Computed properties of SrAl2TiO6 (P4/mmm)

This crystal was built from SrAl2ZrO6 (P4/mmm; itself made from LaAlO3 by substitution) by replacing Zr by Ti.

How was it computed?
Structure relaxed by PBEsol in the program VASP. Relaxed separately: the machine-learned potential SevenNet-l3i5.

Computing times, on virtual CPUs of a shared server
Method | k-points | One run
PBEsol (VASP) | 8×8×4 | 1.9 min on 1 CPU
SevenNet-l3i5 | n/a | 1.7 s on 1 CPU
One run is the wall time to compute the 10-atom cell from scratch, at fixed geometry with those k-points, plus any analysis of its bands, orbitals and charges, which differs between methods.

A machine-learned potential finds that this structure, once disturbed, distorts and gains at least 291 meV per atom.

Where are the atoms?
The crystal is tetragonal, P4/mmm (No. 123), with a = 3.662 Å, c = 7.311 Å. Its sites are O 4i (0, 1/2, 0.215), 1a (0, 0, 0), 1b (0, 0, 1/2); Al 2g (0, 0, 0.244); Sr 1d (1/2, 1/2, 1/2); Ti 1c (1/2, 1/2, 0). Al has 6 O at 1.79 to 1.87 Å.

What does the calculation predict?
Property | PBEsol | SevenNet-l3i5
Band gap (eV) | 0.38 | n/a
Formation energy (eV/atom) | −2.746 | −2.604
Volume per atom (Å³) | 9.80 | 10.00
Harmonic-mean electron mass (m_e) | 0.865 | n/a
Harmonic-mean hole mass (m_e) | 0.62 | n/a

In PBEsol the gap is indirect; the valence edge is mainly O p; the conduction edge is mainly Ti d.

What is known of its stability?
At 0 K, SevenNet-l3i5 finds it unstable against strain.